Relaxed structures: ZrAuZn4

One point defect at a time was put into ZrAuZn4: Zn vacancy; Zr vacancy; Zn-on-Zr antisite. The perfect cell has 36 atoms. Its lattice was held, and the atoms relaxed.

A neutral Zn vacancy in ZrAuZn4 (P6/mmm), 36-atom cell, relaxed in r2SCAN:
{"group": "P-62m", "cell": {"a": 7.437, "c": 12.004}, "sites": [["Au", "6i", 0, 0.3326, 0.2495], ["Zn", "1a", 0, 0, 0], ["Zn", "2e", 0, 0, 0.3559], ["Zn", "4h", "1/3", "2/3", 0.1438], ["Zn", "4h", "1/3", "2/3", 0.3817], ["Zn", "6i", 0, 0.6625, 0.368], ["Zn", "6i", 0, 0.7202, 0.1287], ["Zr", "3f", 0, 0.3812, 0], ["Zr", "3g", 0, 0.3231, 0.5]]}

A neutral Zn vacancy in ZrAuZn4 (P6/mmm), 36-atom cell, relaxed in PBEsol:
{"group": "P-62m", "cell": {"a": 7.39, "c": 11.897}, "sites": [["Au", "6i", 0, 0.3356, 0.25], ["Zn", "1a", 0, 0, 0], ["Zn", "2e", 0, 0, 0.3523], ["Zn", "4h", "1/3", "2/3", 0.1433], ["Zn", "4h", "1/3", "2/3", 0.382], ["Zn", "6i", 0, 0.6625, 0.3682], ["Zn", "6i", 0, 0.7193, 0.13], ["Zr", "3f", 0, 0.3809, 0], ["Zr", "3g", 0, 0.3204, 0.5]]}

A neutral Zr vacancy in ZrAuZn4 (P6/mmm), 36-atom cell, relaxed in r2SCAN:
{"group": "P6/mmm", "cell": {"a": 7.437, "c": 12.004}, "sites": [["Au", "2e", 0, 0, 0.2442], ["Au", "4h", "1/3", "2/3", 0.2446], ["Zn", "12n", 0, 0.327, 0.1219], ["Zn", "12n", 0, 0.3331, 0.3679], ["Zr", "1b", 0, 0, 0.5], ["Zr", "2c", "1/3", "2/3", 0], ["Zr", "2d", "1/3", "2/3", 0.5]]}

A neutral Zr vacancy in ZrAuZn4 (P6/mmm), 36-atom cell, relaxed in PBEsol:
{"group": "P6/mmm", "cell": {"a": 7.39, "c": 11.897}, "sites": [["Au", "2e", 0, 0, 0.2448], ["Au", "4h", "1/3", "2/3", 0.2447], ["Zn", "12n", 0, 0.3277, 0.1224], ["Zn", "12n", 0, 0.3331, 0.3675], ["Zr", "1b", 0, 0, 0.5], ["Zr", "2c", "1/3", "2/3", 0], ["Zr", "2d", "1/3", "2/3", 0.5]]}

A neutral Zn-on-Zr antisite in ZrAuZn4 (P6/mmm), 36-atom cell, relaxed in r2SCAN:
{"group": "P6/mmm", "cell": {"a": 7.437, "c": 12.004}, "sites": [["Au", "2e", 0, 0, 0.2426], ["Au", "4h", "1/3", "2/3", 0.2438], ["Zn", "1a", 0, 0, 0], ["Zn", "12n", 0, 0.3303, 0.1225], ["Zn", "12n", 0, 0.3333, 0.3678], ["Zr", "1b", 0, 0, 0.5], ["Zr", "2c", "1/3", "2/3", 0], ["Zr", "2d", "1/3", "2/3", 0.5]]}

A neutral Zn-on-Zr antisite in ZrAuZn4 (P6/mmm), 36-atom cell, relaxed in PBEsol:
{"group": "P6/mmm", "cell": {"a": 7.39, "c": 11.897}, "sites": [["Au", "2e", 0, 0, 0.2432], ["Au", "4h", "1/3", "2/3", 0.2442], ["Zn", "1a", 0, 0, 0], ["Zn", "12n", 0, 0.3307, 0.1231], ["Zn", "12n", 0, 0.3333, 0.3677], ["Zr", "1b", 0, 0, 0.5], ["Zr", "2c", "1/3", "2/3", 0], ["Zr", "2d", "1/3", "2/3", 0.5]]}
